Crystal record: MgNi2Ta2O8 (C2/c)

The starting structure is that of MnZn2Ta2O8 (C2/c), with Zn replaced by Ni, and Mn replaced by Mg.

VASP relaxed the atoms and the lattice in PBE+U, with PBE PAW potentials (O, Mg, Ni_pv, Ta_pv), a 520 eV cutoff, Gaussian smearing of 0.05 eV, U = 6.2 eV on Ni d and 4×4×5 k-points along the computed cell's own vectors. r2SCAN was run once at that geometry, with no U, from the same starting spins. The spins are collinear and spin–orbit coupling is left out, so no moment has an orbital part. An atom's moment is the part within a sphere round it, so the atoms' moments needn't add up to the cell's. In a test, such moments on V to Ni lay typically 0.2 to 0.4 μB from measured ordered moments. In a test, a search of spin orders like the one below ended with antiparallel spins for three in four known antiferromagnets, and with parallel ones for seven in eight ferromagnets.

Computing times, on virtual CPUs of a shared Intel Xeon server
Method | k-points | Work | Runs | Total CPU time
PBE+U (VASP) | 4×4×5 | 1 cell of 26 atoms, relaxed | 4 | 4.1 h
r2SCAN (VASP) | 4×4×5 | 1 cell of 26 atoms, fixed geometry | 1 | 2.2 h
A total includes any relaxation, mostly from another method's geometry, and further runs for band edges, spin states, other properties or references, whose cells and meshes can differ.

The PBE+U formation energy is against the pure elements, each relaxed by the same method but with no U on Ni. It includes the fitted corrections of Wang et al. (2021) that the Materials Project uses: −0.687 eV for each O and −2.541 eV for each Ni. In a test on known compounds, such values lay typically 0.05 eV per atom from measured enthalpies, and over 0.18 in one case of ten. It doesn't show whether the crystal is stable against other compounds.

The crystal is monoclinic, C2/c (No. 15), with a = 19.208 Å, b = 5.945 Å, c = 5.131 Å, β = 90.6°. These and the sites are of the conventional cell, and the computed one has 26 atoms.

Element | Site | Position | Spin moment in PBE+U (μB) | Spin moment in r2SCAN (μB)
O | 8f | 0.4294, 0.3913, 0.0760 | 0.01 | 0.01
O | 8f | 0.0583, 0.3784, 0.4146 | 0.00 | 0.01
O | 8f | 0.1869, 0.1090, 0.5550 | 0.08 | 0.13
O | 8f | 0.1894, 0.3567, 0.1109 | 0.08 | 0.13
Mg | 4e | 0, 0.6520, 1/4 | 0.00 | 0.00
Ni | 8f | 0.2647, 0.1304, 0.2438 | 1.78 | 1.66
Ta | 8f | 0.1155, 0.1704, 0.2621 | 0.02 | 0.02

Net spin moment of the 26-atom cell: PBE+U gives 8.00 μB, r2SCAN gives 8.00 μB
Formation energy: PBE+U gives −2.690 eV/atom
Volume: PBE+U gives 11.27 Å³ per atom

In PBE+U the state given has parallel spins, and a gap at the computed k-points. Its spins started with sizes of 3 μB on Ni. The crystal was first relaxed from a start with parallel spins, and two other patterns of signs were then tried at that geometry. The first state is the one given. The nearest other had antiparallel spins that cancel, and lay 5 meV per atom of Ni above it. So small a difference leaves the true order open. The relaxation kept the symmetry of the atoms and their starting spins. Any distortions of under 0.02 Å were then averaged out.